Relaxed structures: CoFe

Films of CoFe with (110) faces were cut to different thicknesses. Each has the bulk's composition, and bare surfaces. The in-plane lattice was held at the bulk's, and all atoms relaxed.

The (110) surface of CoFe (Pm-3m), 15.8 Å film, spin-polarized, relaxed in PBEsol (GPAW):
16
Lattice="2.811 0 0 0 3.9754 0 0 0 26.8411" pbc="T T F"
Fe 1.405 0 6.424
Co 0 1.988 6.568
Co 0 0 8.442
Fe 1.405 1.988 8.438
Fe 1.405 0 10.434
Co 0 1.988 10.441
Co 0 0 12.424
Fe 1.405 1.988 12.426
Fe 1.405 0 14.415
Co 0 1.988 14.417
Co 0 0 16.4
Fe 1.405 1.988 16.407
Fe 1.405 0 18.403
Co 0 1.988 18.399
Co 0 0 20.273
Fe 1.405 1.988 20.417
